Relaxed structures: W3MoS4Te4

In W3MoS4Te4, every Mo atom was replaced by Ti, V or Nb. Each began in the structure of W3MoS4Te4, and the atoms and the lattice relaxed within its symmetry.

W3TiS4Te4 (Pm), relaxed in PBE+D3(BJ):
{"group": "Pm", "cell": {"a": 6.099, "b": 3.258, "c": 12.892, "beta": 91.07}, "sites": [["S", "1a", 0.2811, 0, 0.5969], ["S", "1a", 0.9263, 0, 0.3756], ["S", "1b", 0.0638, 0.5, 0.8529], ["S", "1b", 0.7759, 0.5, 0.6402], ["Te", "1a", 0.231, 0, 0.1381], ["Te", "1a", 0.5646, 0, 0.8453], ["Te", "1b", 0.4195, 0.5, 0.3771], ["Te", "1b", 0.7274, 0.5, 0.1148], ["Ti", "1a", 0.9479, 0, 0.9708], ["W", "1a", 0.6714, 0, 0.5145], ["W", "1b", 0.0422, 0.5, 0.5012], ["W", "1b", 0.349, 0.5, 0.9821]]}

W3VS4Te4 (Pm), relaxed in PBE+D3(BJ):
{"group": "Pm", "cell": {"a": 6.072, "b": 3.254, "c": 12.85, "beta": 90.27}, "sites": [["S", "1a", 0.2767, 0, 0.5992], ["S", "1a", 0.9266, 0, 0.3773], ["S", "1b", 0.0647, 0.5, 0.8485], ["S", "1b", 0.7692, 0.5, 0.6427], ["Te", "1a", 0.2228, 0, 0.1405], ["Te", "1a", 0.58, 0, 0.8541], ["Te", "1b", 0.423, 0.5, 0.378], ["Te", "1b", 0.7261, 0.5, 0.0978], ["V", "1a", 0.9713, 0, 0.9672], ["W", "1a", 0.6678, 0, 0.5168], ["W", "1b", 0.0412, 0.5, 0.5032], ["W", "1b", 0.3308, 0.5, 0.984]]}

W3NbS4Te4 (Pm), relaxed in r2SCAN+D3(BJ):
{"group": "Pm", "cell": {"a": 6.131, "b": 3.301, "c": 13.363, "beta": 90.21}, "sites": [["Nb", "1a", 0.9662, 0, 0.9679], ["S", "1a", 0.2729, 0, 0.5946], ["S", "1a", 0.9301, 0, 0.3839], ["S", "1b", 0.0749, 0.5, 0.8464], ["S", "1b", 0.7674, 0.5, 0.6369], ["Te", "1a", 0.2339, 0, 0.1354], ["Te", "1a", 0.5681, 0, 0.8532], ["Te", "1b", 0.4241, 0.5, 0.3853], ["Te", "1b", 0.7176, 0.5, 0.1022], ["W", "1a", 0.6714, 0, 0.5165], ["W", "1b", 0.0393, 0.5, 0.5038], ["W", "1b", 0.334, 0.5, 0.9833]]}

W3NbS4Te4 (Pm), relaxed in PBE+D3(BJ):
{"group": "Pm", "cell": {"a": 6.114, "b": 3.276, "c": 12.953, "beta": 90.23}, "sites": [["Nb", "1a", 0.9642, 0, 0.9684], ["S", "1a", 0.2753, 0, 0.5969], ["S", "1a", 0.9269, 0, 0.3784], ["S", "1b", 0.0778, 0.5, 0.8421], ["S", "1b", 0.7686, 0.5, 0.6411], ["Te", "1a", 0.2311, 0, 0.1419], ["Te", "1a", 0.5697, 0, 0.8489], ["Te", "1b", 0.4224, 0.5, 0.3803], ["Te", "1b", 0.7187, 0.5, 0.1082], ["W", "1a", 0.6684, 0, 0.5165], ["W", "1b", 0.0401, 0.5, 0.5029], ["W", "1b", 0.3368, 0.5, 0.9839]]}
